Relaxed structures: NaRb2TlCl6

In NaRb2TlCl6, every Cl atom was replaced by F, Br or I. Each began in the structure of NaRb2TlCl6, and the atoms and the lattice relaxed within its symmetry.

NaRb2TlCl6 (R-3), relaxed in vdW-DF3-opt1 (Quantum ESPRESSO):
{"group": "R-3", "cell": {"a": 7.507, "c": 17.396}, "sites": [["Cl", "18f", 0.0123, 0.4402, 0.7511], ["Na", "3b", 0, 0, 0.5], ["Rb", "6c", 0, 0, 0.2504], ["Tl", "3a", 0, 0, 0]]}

NaRb2TlCl6 (R-3), relaxed in r2SCAN+rVV10 (our DFT code):
{"group": "R-3", "cell": {"a": 7.481, "c": 17.593}, "sites": [["Cl", "18f", 0.0116, 0.447, 0.7501], ["Na", "3b", 0, 0, 0.5], ["Rb", "6c", 0, 0, 0.2501], ["Tl", "3a", 0, 0, 0]]}

NaRb2TlF6 (R-3), relaxed in PBEsol (our DFT code):
{"group": "R-3", "cell": {"a": 6.266, "c": 15.138}, "sites": [["F", "18f", 0.0087, 0.4621, 0.7485], ["Na", "3b", 0, 0, 0.5], ["Rb", "6c", 0, 0, 0.2501], ["Tl", "3a", 0, 0, 0]]}

NaRb2TlF6 (R-3), relaxed in vdW-DF3-opt1 (Quantum ESPRESSO):
{"group": "R-3", "cell": {"a": 6.228, "c": 15.028}, "sites": [["F", "18f", 0.0055, 0.4641, 0.7492], ["Na", "3b", 0, 0, 0.5], ["Rb", "6c", 0, 0, 0.2504], ["Tl", "3a", 0, 0, 0]]}

NaRb2TlF6 (R-3), relaxed in r2SCAN+rVV10 (our DFT code):
{"group": "R-3", "cell": {"a": 6.182, "c": 15.058}, "sites": [["F", "18f", 0.0047, 0.4792, 0.749], ["Na", "3b", 0, 0, 0.5], ["Rb", "6c", 0, 0, 0.2503], ["Tl", "3a", 0, 0, 0]]}

NaRb2TlBr6 (R-3), relaxed in PBEsol (our DFT code):
{"group": "R-3", "cell": {"a": 8.002, "c": 18.312}, "sites": [["Br", "18f", 0.0188, 0.4352, 0.7524], ["Na", "3b", 0, 0, 0.5], ["Rb", "6c", 0, 0, 0.2458], ["Tl", "3a", 0, 0, 0]]}

NaRb2TlBr6 (R-3), relaxed in vdW-DF3-opt1 (Quantum ESPRESSO):
{"group": "R-3", "cell": {"a": 7.989, "c": 18.05}, "sites": [["Br", "18f", 0.0154, 0.4315, 0.7531], ["Na", "3b", 0, 0, 0.5], ["Rb", "6c", 0, 0, 0.2512], ["Tl", "3a", 0, 0, 0]]}

NaRb2TlBr6 (R-3), relaxed in r2SCAN+rVV10 (our DFT code):
{"group": "R-3", "cell": {"a": 7.948, "c": 18.332}, "sites": [["Br", "18f", 0.0139, 0.4377, 0.7515], ["Na", "3b", 0, 0, 0.5], ["Rb", "6c", 0, 0, 0.2504], ["Tl", "3a", 0, 0, 0]]}

NaRb2TlI6 (R-3), relaxed in PBEsol (our DFT code):
{"group": "R-3", "cell": {"a": 8.702, "c": 19.235}, "sites": [["I", "18f", 0.0231, 0.4273, 0.756], ["Na", "3b", 0, 0, 0.5], ["Rb", "6c", 0, 0, 0.2466], ["Tl", "3a", 0, 0, 0]]}

NaRb2TlI6 (R-3), relaxed in vdW-DF3-opt1 (Quantum ESPRESSO):
{"group": "R-3", "cell": {"a": 8.704, "c": 18.927}, "sites": [["I", "18f", 0.0195, 0.422, 0.7566], ["Na", "3b", 0, 0, 0.5], ["Rb", "6c", 0, 0, 0.2555], ["Tl", "3a", 0, 0, 0]]}

NaRb2TlI6 (R-3), relaxed in r2SCAN+rVV10 (our DFT code):
{"group": "R-3", "cell": {"a": 8.662, "c": 19.416}, "sites": [["I", "18f", 0.018, 0.4275, 0.754], ["Na", "3b", 0, 0, 0.5], ["Rb", "6c", 0, 0, 0.2522], ["Tl", "3a", 0, 0, 0]]}

NaRb2TlBr6 (R-3), held on the lattice of NaRb2TlCl6, relaxed in r2SCAN (our DFT code):
{"group": "R-3", "cell": {"a": 7.542, "c": 17.833}, "sites": [["Br", "18f", 0.0048, 0.4342, 0.7519], ["Na", "3b", 0, 0, 0.5], ["Rb", "6c", 0, 0, 0.2534], ["Tl", "3a", 0, 0, 0]]}

NaRb2TlBr6 (R-3), held on the lattice of NaRb2TlCl6, relaxed in PBEsol (our DFT code):
{"group": "R-3", "cell": {"a": 7.534, "c": 17.616}, "sites": [["Br", "18f", 0.0076, 0.4302, 0.7533], ["Na", "3b", 0, 0, 0.5], ["Rb", "6c", 0, 0, 0.2558], ["Tl", "3a", 0, 0, 0]]}

NaRb2TlBr6 (R-3), held on the lattice of NaRb2TlCl6, relaxed in vdW-DF3-opt1 (Quantum ESPRESSO):
{"group": "R-3", "cell": {"a": 7.507, "c": 17.397}, "sites": [["Br", "18f", 0.0055, 0.4272, 0.7539], ["Na", "3b", 0, 0, 0.5], ["Rb", "6c", 0, 0, 0.2567], ["Tl", "3a", 0, 0, 0]]}

NaRb2TlBr6 (R-3), held on the lattice of NaRb2TlCl6, relaxed in r2SCAN+rVV10 (our DFT code):
{"group": "R-3", "cell": {"a": 7.481, "c": 17.592}, "sites": [["Br", "18f", 0.004, 0.4325, 0.7524], ["Na", "3b", 0, 0, 0.5], ["Rb", "6c", 0, 0, 0.254], ["Tl", "3a", 0, 0, 0]]}
